Relaxed structures: TiSiC2

One point defect at a time was put into TiSiC2: Ti vacancy; Ti interstitial. The perfect cell has 28 atoms. Its lattice was held, and the atoms relaxed.

A neutral Ti vacancy in TiSiC2 (R3m), 28-atom cell, spin-polarized, relaxed in PBE (VASP):
{"group": "R3", "cell": {"a": 8.445, "c": 16.11}, "sites": [["C", "3a", 0, 0, 0.4228], ["C", "3a", 0, 0, 0.9472], ["C", "9b", 0.0475, 0.2399, 0.5992], ["C", "9b", 0.055, 0.2411, 0.0902], ["C", "9b", 0.1411, 0.7124, 0.4178], ["C", "9b", 0.1432, 0.7144, 0.9348], ["Si", "3a", 0, 0, 0.3043], ["Si", "9b", 0.0489, 0.2407, 0.9713], ["Si", "9b", 0.145, 0.7131, 0.3016], ["Ti", "9b", 0.0507, 0.2416, 0.4703], ["Ti", "9b", 0.1457, 0.7225, 0.8052]]}

A neutral Ti interstitial in TiSiC2 (R3m), 28-atom cell, spin-polarized, relaxed in PBE (VASP):
29
Lattice="-3.1919 3.6857 5.3699 1.596 4.6072 -5.3699 -4.7879 -0.9214 -5.3699" pbc="T T T"
Si -3.233 1.819 -7.458
Si -1.894 4.577 -7.515
Si -4.861 4.55 -7.371
C -3.149 1.894 -5.608
C -1.464 4.622 -5.601
C -4.76 4.545 -5.492
Ti -3.098 3.705 -4.76
Ti -4.737 6.403 -4.724
Ti -4.607 0.972 -4.605
Ti 0.059 3.569 -4.641
C -2.155 1.198 -2.913
C -6.304 3.683 -2.665
C -3.291 3.846 -2.666
C -4.985 0.954 -2.587
C -0.03 3.681 -2.626
C -1.624 6.356 -2.599
C -4.877 6.478 -2.648
Si -1.726 3.02 -2.18
Si -4.757 2.797 -2.035
Si -3.282 5.62 -2.024
Ti -1.456 0.864 -1.128
C -1.513 2.669 -0.238
C -4.752 2.744 -0.15
C -7.897 2.762 -0.126
C -3.132 5.487 -0.134
Ti -1.556 4.511 0.622
Ti -4.798 4.618 0.575
Ti -3.214 1.885 0.712
Si -2.663 3.372 3.467
